Relaxed structures: YScO3

In YScO3, one Sc atom in 8 was replaced by Sb, Te or Au. All runs used one cell of 40 atoms, in which the atoms and the lattice relaxed.

YScO3 (Pnma), relaxed in B3LYP:
{"group": "Pnma", "cell": {"a": 5.733, "b": 7.994, "c": 5.454}, "sites": [["O", "4c", 0.0583, 0.75, 0.1302], ["O", "8d", 0.1949, 0.5686, 0.6925], ["Sc", "4a", 0, 0, 0], ["Y", "4c", 0.0612, 0.25, 0.48]]}

Sb substituting for Sc in YScO3 (Pnma), 1 in 8, relaxed in HSE06:
40
Lattice="-5.7301 0.0086 -5.441 5.7223 -0.0209 -5.4328 0.0204 -8.0173 -0.009" pbc="T T T"
O 0.408 -2.121 -10.084
O -1.122 -4.557 -9.206
O -1.156 -7.351 -9.123
Y 0.376 -5.969 -8.241
Y -0.353 -2.042 -8.005
O -3.226 -6.014 -7.433
O 2.534 -6.017 -7.425
O 1.117 -3.5 -7.11
O 1.099 -0.575 -7.112
O -1.733 -3.485 -6.497
O 3.977 -3.459 -6.49
O 3.907 -0.651 -6.533
O -1.746 -0.577 -6.481
O -0.31 -6.009 -6.126
Y -3.188 -2.049 -5.571
Y 2.493 -2.046 -5.551
Sc 0.006 -4.015 -5.441
Sc -0.004 -0.006 -5.437
Y -2.48 -5.983 -5.332
Y 3.201 -5.98 -5.312
O 0.323 -2.02 -4.757
O 1.759 -7.453 -4.402
O -3.894 -7.379 -4.35
O -3.964 -4.57 -4.393
O 1.746 -4.545 -4.386
O -1.086 -7.454 -3.771
O -1.104 -4.53 -3.773
O -2.522 -2.013 -3.457
O 3.239 -2.015 -3.45
Y 0.366 -5.987 -2.878
Sc -2.855 -4.004 -2.725
Sc 2.871 -4.019 -2.721
Sc -2.865 0.004 -2.72
Sc 2.861 -0.01 -2.716
Y -0.364 -2.061 -2.642
O 1.169 -0.679 -1.76
O 1.134 -3.472 -1.677
O -0.395 -5.909 -0.799
Sc 0.01 -4.009 -0.005
Sb 0 0 0

Sb substituting for Sc in YScO3 (Pnma), 1 in 8, relaxed in PBEsol:
40
Lattice="-5.723 0.0067 -5.42 5.7154 -0.0198 -5.4121 0.0185 -7.9651 -0.0096" pbc="T T T"
O 0.407 -2.11 -10.036
O -1.117 -4.526 -9.166
O -1.155 -7.3 -9.079
Y 0.386 -5.927 -8.208
Y -0.364 -2.029 -7.97
O -3.219 -5.976 -7.405
O 2.536 -5.978 -7.397
O 1.11 -3.482 -7.089
O 1.097 -0.571 -7.087
O -1.736 -3.469 -6.466
O 3.966 -3.442 -6.459
O 3.899 -0.653 -6.506
O -1.746 -0.574 -6.453
O -0.303 -5.971 -6.102
Y -3.193 -2.04 -5.55
Y 2.478 -2.036 -5.528
Sc 0.005 -3.989 -5.421
Sc -0.004 -0.007 -5.416
Y -2.467 -5.942 -5.314
Y 3.204 -5.939 -5.292
O 0.314 -2.007 -4.74
O 1.757 -7.404 -4.389
O -3.955 -4.537 -4.383
O 1.747 -4.51 -4.376
O -3.888 -7.325 -4.336
O -1.086 -7.407 -3.755
O -1.099 -4.496 -3.752
O -2.525 -2 -3.445
O 3.23 -2.002 -3.437
Y 0.374 -5.949 -2.871
Sc -2.852 -3.979 -2.715
Sc 2.867 -3.992 -2.711
Sc -2.861 0.003 -2.71
Sc 2.858 -0.01 -2.706
Y -0.375 -2.051 -2.633
O 1.166 -0.678 -1.763
O 1.128 -3.452 -1.676
O -0.396 -5.868 -0.806
Sc 0.009 -3.983 -0.005
Sb 0 0 0

Sb substituting for Sc in YScO3 (Pnma), 1 in 8, relaxed in r2SCAN:
40
Lattice="-5.7527 0.0091 -5.4502 5.7454 -0.0186 -5.4426 0.0193 -8.0031 -0.0069" pbc="T T T"
O 0.406 -2.115 -10.099
O -1.121 -4.543 -9.215
O -1.155 -7.345 -9.126
Y 0.385 -5.957 -8.249
Y -0.363 -2.035 -8.02
O -3.233 -6.002 -7.449
O 2.551 -6.004 -7.443
O 1.115 -3.499 -7.129
O 1.097 -0.563 -7.133
O -1.746 -3.484 -6.499
O 3.987 -3.455 -6.493
O -1.759 -0.565 -6.484
O 3.913 -0.635 -6.533
O -0.304 -5.998 -6.131
Y -3.208 -2.042 -5.574
Y 2.495 -2.039 -5.554
Sc 0.006 -4.006 -5.45
Sc -0.004 -0.005 -5.446
Y -2.483 -5.973 -5.346
Y 3.22 -5.97 -5.326
O 0.316 -2.015 -4.769
O -3.901 -7.377 -4.367
O 1.771 -7.447 -4.416
O -3.975 -4.557 -4.407
O 1.758 -4.529 -4.401
O -1.085 -7.45 -3.767
O -1.103 -4.513 -3.77
O -2.539 -2.008 -3.457
O 3.245 -2.011 -3.451
Y 0.375 -5.978 -2.88
Sc -2.867 -3.997 -2.729
Sc 2.882 -4.011 -2.725
Y -0.373 -2.056 -2.651
Sc -2.876 0.005 -2.725
Sc 2.873 -0.009 -2.721
O 1.168 -0.668 -1.773
O 1.133 -3.469 -1.685
O -0.394 -5.898 -0.801
Sc 0.01 -4.002 -0.003
Sb 0 0 0

Sb substituting for Sc in YScO3 (Pnma), 1 in 8, relaxed in r2SCAN+D3(BJ):
40
Lattice="-5.742 0.0089 -5.4346 5.7351 -0.0169 -5.4273 0.018 -7.9638 -0.0059" pbc="T T T"
O 0.404 -2.102 -10.068
O -1.118 -4.519 -9.185
O -1.15 -7.313 -9.094
Y 0.388 -5.927 -8.223
Y -0.366 -2.023 -7.997
O -3.226 -5.971 -7.429
O 2.548 -5.974 -7.423
O 1.11 -3.484 -7.112
O 1.092 -0.553 -7.117
O -1.745 -3.469 -6.476
O 3.978 -3.438 -6.47
O -1.759 -0.557 -6.461
O 3.901 -0.625 -6.507
O -0.301 -5.968 -6.111
Y -3.206 -2.03 -5.556
Y 2.486 -2.027 -5.536
Sc 0.006 -3.986 -5.434
Sc -0.003 -0.004 -5.431
Y -2.475 -5.945 -5.332
Y 3.217 -5.941 -5.312
O 0.312 -2.004 -4.757
O 1.77 -7.415 -4.407
O -3.89 -7.347 -4.36
O -3.967 -4.534 -4.398
O 1.756 -4.503 -4.392
O -1.081 -7.418 -3.751
O -1.099 -4.488 -3.755
O -2.537 -1.998 -3.445
O 3.237 -2 -3.439
Y 0.377 -5.949 -2.87
Sc -2.862 -3.977 -2.72
Sc 2.877 -3.99 -2.717
Sc -2.871 0.004 -2.717
Sc 2.868 -0.008 -2.714
Y -0.377 -2.045 -2.645
O 1.161 -0.659 -1.774
O 1.129 -3.453 -1.683
O -0.393 -5.869 -0.8
Sc 0.009 -3.982 -0.003
Sb 0 0 0

Sb substituting for Sc in YScO3 (Pnma), 1 in 8, relaxed in B3LYP:
40
Lattice="-5.7691 0.0108 -5.4844 5.7605 -0.0239 -5.4754 0.024 -8.1052 -0.0095" pbc="T T T"
O 0.412 -2.148 -10.164
O -1.13 -4.608 -9.281
O -1.167 -7.426 -9.198
Y 0.375 -6.034 -8.305
Y -0.35 -2.068 -8.07
O -3.249 -6.079 -7.489
O 2.549 -6.083 -7.48
O 1.128 -3.536 -7.162
O 1.107 -0.587 -7.165
O -1.74 -3.519 -6.553
O 3.934 -0.663 -6.591
O 4.007 -3.497 -6.544
O -1.756 -0.587 -6.535
O -0.315 -6.074 -6.178
Y -3.203 -2.074 -5.615
Y 2.516 -2.07 -5.595
Sc 0.008 -4.059 -5.485
Sc -0.004 -0.007 -5.48
Y -2.5 -6.048 -5.374
Y 3.218 -6.044 -5.354
O 0.33 -2.044 -4.791
O -3.918 -7.455 -4.378
O 1.771 -7.531 -4.434
O -3.991 -4.621 -4.425
O 1.756 -4.599 -4.417
O -1.092 -7.532 -3.804
O -1.112 -4.582 -3.807
O -2.534 -2.036 -3.489
O 3.265 -2.039 -3.481
Y 0.365 -6.05 -2.9
Sc 2.892 -4.065 -2.742
Sc -2.873 -4.047 -2.747
Y -0.36 -2.085 -2.665
Sc -2.885 0.005 -2.742
Sc 2.88 -0.012 -2.738
O 1.182 -0.692 -1.772
O 1.146 -3.51 -1.688
O -0.397 -5.97 -0.806
Sc 0.012 -4.053 -0.005
Sb 0 0 0

Te substituting for Sc in YScO3 (Pnma), 1 in 8, spin-polarized, relaxed in B3LYP (doubtful: this method may have relaxed the cell to another structure than the given one):
40
Lattice="-5.7485 0.0767 -5.4619 5.7184 -0.0254 -5.4286 0.0687 -8.2919 0.0415" pbc="T T T"
O 0.561 -2.338 -9.982
O -1.165 -7.456 -9.208
O -1.145 -4.647 -9.193
Y 0.376 -6.076 -8.236
Y -0.318 -2.115 -8.008
O -3.224 -6.183 -7.405
O 2.513 -6.208 -7.404
O 1.151 -3.595 -7.078
O 1.135 -0.626 -7.08
O -1.697 -3.518 -6.511
O 4.016 -3.424 -6.505
O 3.945 -0.57 -6.523
O -1.734 -0.519 -6.523
O -0.295 -6.169 -6.108
Y -3.16 -2.06 -5.578
Y 2.508 -2.054 -5.558
Sc 0.019 -4.12 -5.425
Sc -0.015 0.026 -5.445
Y -2.469 -6.187 -5.291
Y 3.198 -6.181 -5.271
O 0.333 -2.071 -4.741
O -3.906 -7.671 -4.326
O 1.773 -7.721 -4.326
O -3.978 -4.816 -4.344
O 1.736 -4.723 -4.339
O -1.096 -7.615 -3.769
O -1.112 -4.645 -3.771
O 3.263 -2.057 -3.444
O -2.475 -2.033 -3.445
Y 0.356 -6.126 -2.841
Sc 2.894 -4.159 -2.694
Sc -2.84 -4.108 -2.71
Sc -2.874 0.038 -2.731
Sc 2.859 -0.013 -2.714
Y -0.338 -2.165 -2.613
O 1.184 -3.593 -1.656
O 1.203 -0.785 -1.641
O -0.522 -5.903 -0.867
Sc 0.034 -4.146 0.021
Te 0 0 0

Au substituting for Sc in YScO3 (Pnma), 1 in 8, spin-polarized, relaxed in HSE06:
40
Lattice="-5.7144 0.0013 -5.42 5.7132 0.0174 -5.4188 -0.0111 -7.9356 0.0137" pbc="T T T"
O 0.372 -2.023 -10.076
O -1.121 -4.497 -9.166
O -1.156 -7.329 -9.1
Y 0.357 -5.924 -8.234
Y -0.363 -1.97 -7.991
O -3.209 -5.943 -7.412
O 2.513 -5.931 -7.41
O 1.107 -3.413 -7.076
O 1.106 -0.529 -7.091
O -1.753 -3.41 -6.452
O 3.976 -3.38 -6.465
O -1.741 -0.528 -6.459
O 3.905 -0.524 -6.461
O -0.336 -5.938 -6.114
Y -3.219 -1.951 -5.53
Y 2.487 -1.982 -5.515
Sc -0.006 -3.958 -5.413
Sc -0.001 0.009 -5.419
Y 3.207 -5.966 -5.295
Y -2.499 -5.934 -5.31
O 0.324 -1.979 -4.711
O -3.917 -7.393 -4.364
O 1.729 -7.389 -4.366
O -3.988 -4.536 -4.36
O 1.741 -4.506 -4.373
O -1.119 -7.388 -3.734
O -1.12 -4.504 -3.749
O -2.525 -1.986 -3.415
O 3.197 -1.974 -3.413
Y 0.351 -5.947 -2.834
Sc -2.863 -3.967 -2.703
Sc 2.851 -3.959 -2.703
Sc -2.857 0.001 -2.71
Sc 2.857 0.009 -2.709
Y -0.37 -1.993 -2.591
O 1.109 -3.42 -1.659
O 1.144 -0.588 -1.725
O -0.384 -5.894 -0.749
Sc -0.006 -3.968 0.007
Au 0 0 0

Au substituting for Sc in YScO3 (Pnma), 1 in 8, spin-polarized, relaxed in PBEsol:
40
Lattice="-5.7095 0.0035 -5.3982 5.709 0.0218 -5.3977 -0.0128 -7.8869 0.0186" pbc="T T T"
O 0.376 -2.012 -10.022
O -1.12 -4.464 -9.123
O -1.156 -7.279 -9.048
Y 0.366 -5.881 -8.198
Y -0.375 -1.954 -7.952
O -3.203 -5.902 -7.377
O 2.512 -5.888 -7.377
O 1.104 -0.52 -7.067
O 1.103 -3.389 -7.05
O -1.754 -3.386 -6.419
O 3.972 -3.351 -6.435
O -1.741 -0.519 -6.429
O 3.888 -0.507 -6.424
O -0.33 -5.898 -6.088
Y 2.472 -1.967 -5.491
Y -3.225 -1.932 -5.506
Sc -0.007 -3.931 -5.389
Sc 0 0.013 -5.398
Y -2.485 -5.895 -5.286
Y 3.211 -5.929 -5.271
O 0.316 -1.964 -4.689
O -3.902 -7.355 -4.353
O 1.741 -4.476 -4.358
O 1.727 -7.343 -4.349
O -3.985 -4.51 -4.343
O -1.117 -7.341 -3.711
O -1.117 -4.473 -3.728
O -2.525 -1.974 -3.4
O 3.189 -1.96 -3.401
Y 0.362 -5.908 -2.825
Sc -2.861 -3.942 -2.69
Sc 2.848 -3.933 -2.69
Sc -2.855 0.002 -2.699
Sc 2.855 0.011 -2.699
Y -0.379 -1.981 -2.579
O 1.106 -3.397 -1.654
O 1.143 -0.583 -1.729
O -0.389 -5.849 -0.756
Sc -0.006 -3.943 0.009
Au 0 0 0

Au substituting for Sc in YScO3 (Pnma), 1 in 8, spin-polarized, relaxed in r2SCAN:
40
Lattice="-5.7383 0.0028 -5.4297 5.7368 0.0194 -5.4281 -0.0116 -7.9288 0.0163" pbc="T T T"
O 0.372 -2.024 -10.088
O -1.123 -4.486 -9.175
O -1.158 -7.326 -9.101
Y 0.366 -5.915 -8.243
Y -0.373 -1.965 -8.004
O -3.218 -5.935 -7.425
O 2.528 -5.922 -7.425
O 1.106 -3.414 -7.094
O 1.105 -0.519 -7.111
O -1.766 -3.412 -6.455
O 3.989 -3.377 -6.47
O -1.753 -0.518 -6.464
O 3.907 -0.509 -6.461
O -0.33 -5.931 -6.119
Y 2.488 -1.98 -5.519
Y -3.239 -1.945 -5.535
Sc -0.007 -3.953 -5.421
Sc -0.001 0.011 -5.429
Y 3.226 -5.962 -5.307
Y -2.501 -5.927 -5.322
O 0.317 -1.976 -4.722
O -3.92 -7.397 -4.38
O 1.74 -7.388 -4.378
O -4.002 -4.529 -4.372
O 1.752 -4.495 -4.387
O -1.119 -7.388 -3.731
O -1.119 -4.493 -3.747
O -2.541 -1.985 -3.417
O 3.204 -1.971 -3.416
Y 0.36 -5.941 -2.837
Sc -2.875 -3.963 -2.707
Sc 2.863 -3.955 -2.706
Sc -2.869 0.001 -2.715
Sc 2.868 0.01 -2.714
Y -0.379 -1.992 -2.599
O 1.11 -3.42 -1.667
O 1.145 -0.581 -1.74
O -0.385 -5.883 -0.753
Sc -0.006 -3.964 0.008
Au 0 0 0

Au substituting for Sc in YScO3 (Pnma), 1 in 8, spin-polarized, relaxed in r2SCAN+D3(BJ):
40
Lattice="-5.7274 0.0027 -5.413 5.7267 0.02 -5.4123 -0.0121 -7.8919 0.0167" pbc="T T T"
O 0.37 -2.012 -10.058
O -1.152 -7.297 -9.068
O -1.119 -4.463 -9.144
Y 0.369 -5.888 -8.217
Y -0.376 -1.955 -7.981
O -3.209 -5.907 -7.403
O 2.525 -5.894 -7.404
O 1.102 -3.4 -7.076
O 1.102 -0.512 -7.094
O -1.764 -3.399 -6.431
O 3.98 -3.364 -6.447
O -1.752 -0.513 -6.44
O 3.896 -0.502 -6.436
O -0.327 -5.903 -6.1
Y 2.479 -1.97 -5.502
Y -3.236 -1.935 -5.516
Sc -0.006 -3.935 -5.404
Sc 0 0.011 -5.413
Y -2.492 -5.899 -5.307
Y 3.223 -5.934 -5.292
O 0.314 -1.966 -4.709
O -3.909 -7.367 -4.372
O 1.739 -7.356 -4.368
O -3.993 -4.506 -4.362
O 1.752 -4.47 -4.377
O -1.114 -7.358 -3.715
O -1.115 -4.469 -3.732
O -2.538 -1.976 -3.405
O 3.196 -1.962 -3.405
Y 0.364 -5.914 -2.827
Sc -2.87 -3.945 -2.698
Sc 2.857 -3.936 -2.698
Sc -2.864 0.001 -2.706
Sc 2.863 0.01 -2.706
Y -0.382 -1.981 -2.592
O 1.106 -3.406 -1.665
O 1.139 -0.572 -1.741
O -0.383 -5.857 -0.751
Sc -0.006 -3.946 0.008
Au 0 0 0

Au substituting for Sc in YScO3 (Pnma), 1 in 8, spin-polarized, relaxed in B3LYP:
40
Lattice="-5.755 0.0022 -5.4659 5.752 0.0143 -5.4628 -0.0083 -8.0279 0.0121" pbc="T T T"
O 0.384 -2.061 -10.151
O -1.17 -7.402 -9.174
O -1.132 -4.551 -9.246
Y 0.357 -5.99 -8.3
Y -0.36 -1.997 -8.055
O -3.236 -6.014 -7.471
O 2.528 -6.002 -7.467
O 1.117 -3.455 -7.132
O 1.115 -0.542 -7.145
O -1.761 -3.45 -6.511
O 4.005 -3.421 -6.522
O -1.752 -0.54 -6.516
O 3.932 -0.547 -6.526
O -0.34 -6.007 -6.167
Y -3.234 -1.98 -5.578
Y 2.509 -2.009 -5.56
Sc -0.006 -4.006 -5.458
Sc -0.001 0.008 -5.464
Y -2.521 -6.002 -5.357
Y 3.222 -6.031 -5.339
O 0.329 -2.004 -4.75
O -3.943 -7.464 -4.391
O 1.741 -7.471 -4.401
O -4.016 -4.591 -4.395
O 1.75 -4.561 -4.405
O -1.126 -7.469 -3.772
O -1.128 -4.557 -3.784
O -2.54 -2.01 -3.45
O 3.225 -1.998 -3.446
Y 0.349 -6.014 -2.861
Sc -2.882 -4.013 -2.727
Sc 2.872 -4.007 -2.725
Sc -2.877 0.001 -2.733
Sc 2.876 0.007 -2.731
Y -0.368 -2.022 -2.617
O 1.121 -3.46 -1.671
O 1.158 -0.61 -1.742
O -0.395 -5.951 -0.765
Sc -0.004 -4.014 0.006
Au 0 0 0
